Relaxed structures: ZnS

One point defect at a time was put into ZnS: S vacancy; Zn interstitial; H interstitial. The perfect cell has 32 atoms. Its lattice was held, and the atoms relaxed.

A neutral S vacancy in ZnS (F-43m), 32-atom cell, relaxed in PBE (GPAW):
31
Lattice="-5.4402 -5.4402 5.4402 -5.4402 5.4402 -5.4402 -5.4402 -5.4402 -5.4402" pbc="T T T"
Zn -10.806 -2.71 -8.166
S -12.247 -1.369 -6.824
S -6.807 -1.342 -6.798
S -9.526 1.353 -6.846
Zn -10.879 -5.368 -5.456
Zn -10.892 -0.014 -5.453
Zn -13.617 -2.739 -5.429
Zn -8.177 -2.737 -5.427
Zn -8.367 2.511 -5.238
S -6.762 -4.144 -4.18
S -9.526 -6.76 -4.079
S -9.537 -1.349 -4.067
S -6.758 1.353 -4.079
S -12.202 -3.987 -4.023
Zn -13.588 -5.441 -2.799
Zn -5.439 -2.711 -2.799
Zn -10.892 -8.154 -2.712
Zn -8.148 -5.367 -2.726
Zn -8.152 -0.014 -2.713
Zn -11.089 -2.358 -2.514
S -9.581 -3.987 -1.403
S -6.78 -1.369 -1.358
S -9.537 1.341 -1.377
S -3.986 1.297 -1.402
Zn -11.089 -0.212 -0.369
Zn -10.806 -5.44 -0.017
Zn -8.175 -2.739 0.012
S -9.581 -1.324 1.261
S -9.426 -6.764 1.416
S -6.787 -4.099 1.372
Zn -7.801 -5.648 2.922

A neutral Zn interstitial in ZnS (F-43m), 32-atom cell, relaxed in PBE (GPAW):
{"group": "I-43m", "cell": {"a": 10.88}, "sites": [["S", "8c", 0.1369, 0.1369, 0.8631], ["S", "24g", 0.1228, 0.1228, 0.3757], ["Zn", "2a", 0, 0, 0], ["Zn", "8c", 0.2403, 0.2403, 0.2403], ["Zn", "12d", 0, 0.25, 0.5], ["Zn", "12e", 0, 0, 0.2512]]}

A neutral H interstitial in ZnS (F-43m), 32-atom cell, spin-polarized, relaxed in PBE (GPAW):
33
Lattice="-5.4402 -5.4402 5.4402 -5.4402 5.4402 -5.4402 -5.4402 -5.4402 -5.4402" pbc="T T T"
Zn -10.917 -2.751 -8.122
Zn -8.191 -0.038 -8.124
S -6.835 -1.386 -6.765
Zn -8.166 -2.767 -5.435
Zn -5.477 -0.038 -5.409
S -6.831 -4.118 -4.05
S -9.494 -1.386 -4.107
S -4.118 4.05 -4.05
S -9.609 -6.813 -3.991
S -12.271 -4.11 -4.042
S -4.11 -1.39 -4.042
S -6.813 1.271 -3.991
Zn -10.82 -2.778 -2.781
Zn -10.938 -8.193 -2.662
Zn -8.191 -5.477 -2.682
Zn -5.478 -2.751 -2.683
Zn -8.193 -0.058 -2.662
S -9.494 -9.494 -1.334
S -6.835 -6.835 -1.334
S -4.169 -4.169 -1.347
S -9.558 -4.11 -1.33
S -6.826 -1.395 -1.325
S -4.11 1.322 -1.33
H -1.98 -1.981 -0.739
Zn -8.166 -8.166 0.047
Zn -5.498 -5.498 0.033
Zn -8.207 -2.726 0.006
Zn -5.478 -0.037 0.031
Zn -10.82 -10.82 0.058
Zn -2.952 -2.953 0.232
S -6.826 -4.054 1.334
Zn -8.219 -5.38 2.66
S -6.496 -6.496 3.776
